Computed properties of Ru2MoCN2 (P3m1)

Ru2MoCN2 was built from Ti2MoCN2 (P3m1; itself made from TiN by substitution) by replacing Ti by Ru.

Method
VASP relaxed the cell in PBEsol, with PBE PAW potentials (C, N, Mo_sv, Ru_pv), a 520 eV cutoff, Gaussian smearing of 0.1 eV. That geometry also served for LAK (VASP). A copy was also relaxed with the machine-learned potential PET-MAD-S 1.6.

Computing times, on virtual CPUs of a shared server
Method | k-points | One run
PBEsol (VASP) | 14×14×5 | 3.4 min on 1 CPU
LAK (VASP) | 14×14×5 | 11 min on 1 CPU
PET-MAD-S 1.6 | n/a | under 1 s on 1 CPU
One run is the wall time to compute the 6-atom cell from scratch, at fixed geometry with those k-points, plus any analysis of its bands, orbitals and charges, which differs between methods.

A machine-learned potential finds that this structure, once disturbed, distorts and gains at least 265 meV per atom. The density of states is a broadened average over interpolated bands, and can be 20% or more from the value at the Fermi level itself. The formation energy's elemental references include diamond-cubic C.

Structure
The crystal is trigonal (P3m1). Its primitive cell in extended XYZ format, in Å:
6
Lattice="3.1534 0 0 -1.5767 2.7309 0 0 0 6.9448" pbc="T T T"
C 0 1.821 1.065
N 0 0 3.391
N 1.577 0.91 5.559
Ru 0 0 0.292
Ru 0 1.821 4.647
Mo 1.577 0.91 2.409

Stability
At 0 K, PET-MAD-S 1.6 finds a vibration that is very soft or unstable. In PBEsol it is unstable against its elements.

Properties
Property | PBEsol | PET-MAD-S 1.6 | LAK
Formation energy (eV/atom) | 0.297 | 0.306 | n/a
Volume per atom (Å³) | 9.97 | 10.37 | n/a
Density of states at E_F (states/eV per atom) | 0.38 | n/a | 0.28

It has no band gap in PBEsol, and the states at the Fermi level are mainly Ru d and Mo d.